Relaxed structures: Ru2Rh

Biaxial strain was applied to Ru2Rh in the (100) plane. Positive strain is tensile. Indices refer to the conventional cell of the ordered crystal (Cmcm). On the hexagonal axes of the simpler crystal in which Ru and Rh aren't told apart, (100) is of the type {11-20}. The atoms and the rest of the lattice relaxed, so that the only stress is the imposed one.

Ru2Rh (Cmcm), relaxed in r2SCAN (VASP):
{"group": "Cmcm", "cell": {"a": 8.12, "b": 4.688, "c": 4.287}, "sites": [["Rh", "4c", 0, 0.3319, 0.75], ["Ru", "8g", 0.1675, 0.1658, 0.25]]}

Ru2Rh (Cmcm), -1% biaxial strain in the (100) plane, relaxed in r2SCAN (VASP):
{"group": "Cmcm", "cell": {"a": 8.176, "b": 4.641, "c": 4.244}, "sites": [["Rh", "4c", 0, 0.3313, 0.75], ["Ru", "8g", 0.1676, 0.1666, 0.25]]}

Ru2Rh (Cmcm), -1% biaxial strain in the (100) plane, relaxed in PBEsol (VASP):
{"group": "Cmcm", "cell": {"a": 8.125, "b": 4.612, "c": 4.221}, "sites": [["Rh", "4c", 0, 0.3315, 0.75], ["Ru", "8g", 0.1675, 0.1668, 0.25]]}

Ru2Rh (Cmcm), -2% biaxial strain in the (100) plane, relaxed in r2SCAN (VASP):
{"group": "Cmcm", "cell": {"a": 8.241, "b": 4.594, "c": 4.201}, "sites": [["Rh", "4c", 0, 0.3306, 0.75], ["Ru", "8g", 0.1677, 0.1675, 0.25]]}

Ru2Rh (Cmcm), -2% biaxial strain in the (100) plane, relaxed in PBEsol (VASP):
{"group": "Cmcm", "cell": {"a": 8.188, "b": 4.565, "c": 4.178}, "sites": [["Rh", "4c", 0, 0.3307, 0.75], ["Ru", "8g", 0.1676, 0.1677, 0.25]]}

Ru2Rh (Cmcm), -3% biaxial strain in the (100) plane, relaxed in r2SCAN (VASP) (doubtful):
{"group": "Cmcm", "cell": {"a": 8.316, "b": 4.547, "c": 4.158}, "sites": [["Rh", "4c", 0, 0.3297, 0.75], ["Ru", "8g", 0.1678, 0.1685, 0.25]]}

Ru2Rh (Cmcm), -3% biaxial strain in the (100) plane, relaxed in PBEsol (VASP):
{"group": "Cmcm", "cell": {"a": 8.262, "b": 4.518, "c": 4.136}, "sites": [["Rh", "4c", 0, 0.3298, 0.75], ["Ru", "8g", 0.1676, 0.1686, 0.25]]}

Ru2Rh (Cmcm), -3% biaxial strain in the (100) plane, other dimensions held, relaxed in r2SCAN (VASP):
{"group": "Cmcm", "cell": {"a": 8.12, "b": 4.547, "c": 4.158}, "sites": [["Rh", "4c", 0, 0.331, 0.75], ["Ru", "8g", 0.1675, 0.1676, 0.25]]}

Ru2Rh (Cmcm), -3% biaxial strain in the (100) plane, other dimensions held, relaxed in PBEsol (VASP):
{"group": "Cmcm", "cell": {"a": 8.069, "b": 4.518, "c": 4.136}, "sites": [["Rh", "4c", 0, 0.331, 0.75], ["Ru", "8g", 0.1673, 0.1677, 0.25]]}
